Computed properties of Sc4N3 (Pm-3m)

Sc4N3 was built from Y4N3 (Pm-3m) by replacing Y by Sc.

Method
Our DFT code relaxed the cell in r2SCAN, with our DFT code's soft PAW datasets, plane waves to 500 eV, Gaussian smearing of 0.1 eV. A copy was also relaxed with the hybrid HSE06 (our DFT code), PBEsol (our DFT code) and the machine-learned potential PET-MAD-S 1.6.

Computing times, on virtual CPUs of a shared AMD EPYC server
Method | k-points | One run
r2SCAN (our DFT code) | 8×8×8 | 18 s on 1 CPU
PBEsol (our DFT code) | 8×8×8 | 16 s on 1 CPU
LAK (VASP) | 8×8×8 | not given
SCAN+rVV10 (VASP) | 8×8×8 | not given
HSE06 (our DFT code) | 7×7×7 | 22 s on 4 CPUs
PET-MAD-S 1.6 | n/a | under 1 s on 1 CPU
One run is the wall time to compute the 7-atom cell from scratch, at fixed geometry with those k-points, plus any analysis of its bands, orbitals and charges, which differs between methods.

The resistivity is only the part that phonons cause in a perfect, ordered crystal, by the Boltzmann equation with harmonic phonons and no thermal expansion. In tests, half of 74 compounds measured 1.1 to 2 times r2SCAN's value, or 1.2 to 2.1 times PBEsol's, in part from their defects. A quarter measured more, carbides often several times as much, and a few about a third less than was computed. HSE06 tends to make a metal's bands too wide and its moments too large, so a GGA is often nearer to measurement. The density of states is a broadened average over interpolated bands, and can be 20% or more from the value at the Fermi level itself.

Properties
Property | r2SCAN | HSE06 | PBEsol | PET-MAD-S 1.6
Formation energy (eV/atom) | −1.821 | −1.730 | −1.740 | −1.893
Volume per atom (Å³) | 13.03 | 12.94 | 12.74 | 12.93
Resistivity from phonons at 300 K (mean over directions), in μΩ cm | 44.6 | n/a | 36.4 | n/a
Bulk modulus (GPa) | n/a | 178 | 175 | 170
Density of states at E_F (states/eV per atom) | 0.50 | 0.43 | 0.48 | n/a
Shear modulus (GPa) | n/a | 136 | 132 | 145

It has no band gap in r2SCAN, and the states at the Fermi level are mainly Sc d. It has none in HSE06 either.

Stability
At 0 K, r2SCAN finds no imaginary vibration in a supercell of 189 atoms.

Structure
{"space_group": "Pm-3m (No. 221)", "abc_angstrom": [4.501, 4.501, 4.501], "angles": [90, 90, 90], "sites": [["N", "3d", 0, 0, 0.5], ["Sc", "1a", 0, 0, 0], ["Sc", "3c", 0, 0.5, 0.5]]}